LuCoSi3 (Cmmm)

The starting structure is that of ErNiSi3 (Cmmm), with Ni replaced by Co, and Er replaced by Lu.

VASP relaxed the atoms and the lattice in PBE, with PBE PAW potentials (Si, Co, Lu_3), a 520 eV cutoff, Gaussian smearing of 0.1 eV and 7×7×7 k-points along the computed cell's own vectors. The spins are collinear and spin–orbit coupling is left out, so no moment has an orbital part. An atom's moment is the part within a sphere round it, so the atoms' moments needn't add up to the cell's.

Computing times, on virtual CPUs of a shared server
Method | k-points | Work | Runs | Total CPU time
PBE (VASP) | 7×7×7 | 1 cell of 10 atoms, relaxed | 6 | 3.4 h
A total includes any relaxation, mostly from another method's geometry, and further runs for band edges, spin states, other properties or references, whose cells and meshes can differ.

The PBE formation energy is against the pure elements, each relaxed by the same method, and has no fitted corrections. In a test on known compounds, such values lay typically 0.05 eV per atom from measured enthalpies, and over 0.18 in one case of ten. It doesn't show whether the crystal is stable against other compounds.

Property | Method and value
Net spin moment of the 10-atom cell | PBE gives 0.00 μB
Formation energy | PBE gives −0.636 eV/atom
Volume | PBE gives 15.87 Å³ per atom

In PBE the state given has no atom with a moment of 0.1 μB or more, and no gap or one of under 0.1 eV. Its spins started with sizes of 2.5 μB on Co. The crystal was first relaxed from a start with parallel spins, and two other patterns of signs were then tried at that geometry. Both ended with much the same moments as the first. An order that wasn't tried may lie lower. The relaxation kept the symmetry of the atoms and their starting spins. Any distortions of under 0.02 Å were then averaged out.

The crystal is orthorhombic (Cmmm). Its 10-atom cell in extended XYZ format, in Å:
10
Lattice="3.8854 0 0 0 0 3.8918 1.9427 -10.4974 0" pbc="T T T"
Si 3.885 -9.312 0
Si 1.943 -1.185 0
Si 3.885 -4.538 0
Si 1.943 -5.959 0
Si 1.943 -9.315 1.946
Si 3.885 -1.182 1.946
Co 3.885 -2.319 0
Co 1.943 -8.178 0
Lu 3.885 -6.954 1.946
Lu 1.943 -3.543 1.946

Spin moments in μB, in the same order of atoms:
PBE: 0.00 0.00 0.00 0.00 0.00 0.00 0.00 0.00 0.00 0.00